Computed properties of Re4SSe5Te2 (Pm)

This crystal was derived from Mo4SSe5Te2 (Pm; itself made from Mo2Se3Te by substitution) by replacing Mo by Re.

How was it computed?
Structure relaxed by PBE+D3(BJ) in the program VASP.

Computing times, on virtual CPUs of a shared server
Method | k-points | One run
PBE+D3(BJ) (VASP) | 5×9×2 | 5.6 min on 1 CPU
r2SCAN+rVV10 (VASP) | 5×9×2 | 6.8 min on 2 CPUs
One run is the wall time to compute the 12-atom cell from scratch, at fixed geometry with those k-points, plus any analysis of its bands, orbitals and charges, which differs between methods.

A machine-learned potential finds that this structure, once disturbed, distorts and gains at least 7 meV per atom. The density of states is a broadened average over interpolated bands, and can be 20% or more from the value at the Fermi level itself. The formation energy's elemental references include the S8 molecule.

What does the calculation predict?
Method | Formation energy (eV/atom) | Volume per atom (Å³) | Density of states within 0.4 eV of E_F (states/eV per atom)
PBE+D3(BJ) | −0.146 | 20.58 | 0.30

It has no band gap in PBE+D3(BJ), and the states at the Fermi level are mainly Re d.

Where are the atoms?
The crystal is monoclinic (Pm). Its primitive cell in extended XYZ format, in Å:
12
Lattice="0 0.017 -5.9632 3.1566 0 0 0 -13.122 0.0358" pbc="T T T"
S 1.578 -7.983 -3.021
Se 1.578 -1.886 -4.761
Se 1.578 -4.831 -4.765
Se 0 -8.204 -0.142
Se 0 -1.529 -1.842
Se 0 -5.183 -1.88
Re 0 -3.373 -0.174
Re 1.578 -9.622 -4.706
Re 1.578 -3.357 -2.609
Re 0 -9.602 -2.361
Te 0 -11.312 -0.202
Te 1.578 -11.767 -3.138